Relaxed structures: IrRh2Zn

In IrRh2Zn, every Ir atom was replaced by Co, Ru or Pt. Each began in the structure of IrRh2Zn, and the atoms and the lattice relaxed within its symmetry.

CoRh2Zn (P4/mmm), spin-polarized, unstable to distortion according to a learned potential, relaxed in r2SCAN:
{"group": "P4/mmm", "cell": {"a": 4.205, "c": 2.979}, "sites": [["Co", "1d", 0.5, 0.5, 0.5], ["Rh", "2f", 0, 0.5, 0], ["Zn", "1b", 0, 0, 0.5]]}

CoRh2Zn (started in P4/mmm), spin-polarized, unstable to distortion according to a learned potential, relaxed in HSE06:
{"group": "Cmmm", "cell": {"a": 5.969, "b": 5.97, "c": 2.979}, "sites": [["Co", "2c", 0, 0.5, 0.5], ["Rh", "4e", 0.25, 0.25, 0], ["Zn", "2d", 0, 0, 0.5]]}

RuRh2Zn (Cmmm), relaxed in r2SCAN:
{"group": "Cmmm", "cell": {"a": 5.371, "b": 7.515, "c": 2.695}, "sites": [["Rh", "4e", 0.25, 0.25, 0], ["Ru", "2c", 0, 0.5, 0.5], ["Zn", "2d", 0, 0, 0.5]]}

RuRh2Zn (Cmmm), relaxed in HSE06:
{"group": "Cmmm", "cell": {"a": 5.377, "b": 7.466, "c": 2.686}, "sites": [["Rh", "4e", 0.25, 0.25, 0], ["Ru", "2c", 0, 0.5, 0.5], ["Zn", "2d", 0, 0, 0.5]]}

PtRh2Zn (Cmmm), relaxed in HSE12:
{"group": "Cmmm", "cell": {"a": 5.565, "b": 7.382, "c": 2.704}, "sites": [["Pt", "2c", 0, 0.5, 0.5], ["Rh", "4e", 0.25, 0.25, 0], ["Zn", "2d", 0, 0, 0.5]]}

PtRh2Zn (Cmmm), relaxed in HSE06:
{"group": "Cmmm", "cell": {"a": 5.56, "b": 7.404, "c": 2.711}, "sites": [["Pt", "2c", 0, 0.5, 0.5], ["Rh", "4e", 0.25, 0.25, 0], ["Zn", "2d", 0, 0, 0.5]]}

CoRh2Zn (Cmmm), held on the lattice of IrRh2Zn, spin-polarized, relaxed in PBEsol:
{"group": "Cmmm", "cell": {"a": 5.333, "b": 7.564, "c": 2.691}, "sites": [["Co", "2c", 0, 0.5, 0.5], ["Rh", "4e", 0.25, 0.25, 0], ["Zn", "2d", 0, 0, 0.5]]}

CoRh2Zn (Cmmm), held on the lattice of IrRh2Zn, spin-polarized, relaxed in r2SCAN (doubtful):
{"group": "Cmmm", "cell": {"a": 5.36, "b": 7.583, "c": 2.707}, "sites": [["Co", "2c", 0, 0.5, 0.5], ["Rh", "4e", 0.25, 0.25, 0], ["Zn", "2d", 0, 0, 0.5]]}

CoRh2Zn (Cmmm), held on the lattice of IrRh2Zn, spin-polarized, relaxed in HSE06 (doubtful):
{"group": "Cmmm", "cell": {"a": 5.39, "b": 7.496, "c": 2.7}, "sites": [["Co", "2c", 0, 0.5, 0.5], ["Rh", "4e", 0.25, 0.25, 0], ["Zn", "2d", 0, 0, 0.5]]}
